Crystal record: Cd3CoSe2S2 (Amm2)

Cd3CoSe2S2 was built from Cd3MnS4 (Amm2; itself made from CdS by substitution) by replacing Mn by Co, then replacing 50% of the S by Se in an ordered pattern.

VASP relaxed the cell in PBE, with PBE PAW potentials (S, Co, Se, Cd), a 450 eV cutoff, Gaussian smearing of 0.02 eV. That geometry also served for the hybrid HSE06 (VASP). A copy was also relaxed with the machine-learned potential PET-OMat-S.

Computing times, on virtual CPUs of a shared server
Method | k-points | One run
PBE (VASP) | 6×4×4 | 3.4 min on 2 CPUs
r2SCAN (VASP) | 6×4×4 | 8.1 min on 6 CPUs
HSE06 (VASP) | 3×2×2 | 2.8 min on 8 CPUs
PET-OMat-S | n/a | under 1 s on 1 CPU
One run is the wall time to compute the 8-atom cell from scratch, at fixed geometry with those k-points, plus any analysis of its bands, orbitals and charges, which differs between methods.

The formation energy's elemental references include the S8 molecule. The spins were started parallel, and another order may lie lower.

The crystal is orthorhombic (Amm2). Its primitive cell in extended XYZ format, in Å:
8
Lattice="4.1826 0 0 0 4.1652 5.9095 0 -4.1652 5.9095" pbc="T T T"
Se 2.091 0 4.429
Se 2.091 0 10.536
S 0 -2.235 7.28
S 0 2.235 7.28
Co 0 0 0.091
Cd 2.091 2.046 8.785
Cd 2.091 -2.046 8.785
Cd 0 0 5.999

Property | PBE | HSE06 | PET-OMat-S
Band gap (eV) | 0.27 | 1.86 | n/a
Formation energy (eV/atom) | −0.435 | n/a | −0.442
Spin moment per atom (μB) | 0.38 | 0.38 | n/a
Volume per atom (Å³) | 25.74 | n/a | 25.75
Bulk modulus (GPa) | n/a | n/a | 51

The PBE gap is so narrow that the bands may be crossed or inverted.

At 0 K, PET-OMat-S finds no imaginary vibration in a supercell of 16 atoms. Its PBE energy of mixing from Cd3CoS4 and Cd3CoSe4 in the Amm2 structure is +5 meV/atom.